Relaxed structures: AsP

In AsP, a fraction x of the As atoms was replaced by Sb. Every composition used one cell of 8 atoms with 4 of these sites, and the atoms and the lattice relaxed.

AsP (P21), relaxed in PBE+D3(BJ) (VASP):
{"group": "P2_1", "cell": {"a": 3.57, "b": 4.173, "c": 5.566, "beta": 108.52}, "sites": [["As", "2a", 0.1337, 0.4387, 0.2649], ["P", "2a", 0.3503, 0.5613, 0.7029]]}

SbAsP2 (P1), relaxed in PBE+D3(BJ) (VASP):
8
Lattice="3.7343 0.0129 4.1715 -3.7338 0.0243 4.171 1.8753 -5.4587 -0.0217" pbc="T T T"
As 1.869 -3.99 1.841
P 1.873 -1.674 2.219
Sb 0.007 -1.32 3.957
Sb 3.741 -1.326 3.957
P 0.002 -3.877 4.453
P 3.736 -3.883 4.453
As 1.869 -3.972 6.013
P 1.874 -1.656 6.39

SbP (P21), relaxed in PBE+D3(BJ) (VASP):
{"group": "P2_1", "cell": {"a": 3.892, "b": 4.188, "c": 5.932, "beta": 108.98}, "sites": [["P", "2a", 0.3542, 0.5431, 0.71], ["Sb", "2a", 0.1292, 0.4569, 0.2559]]}
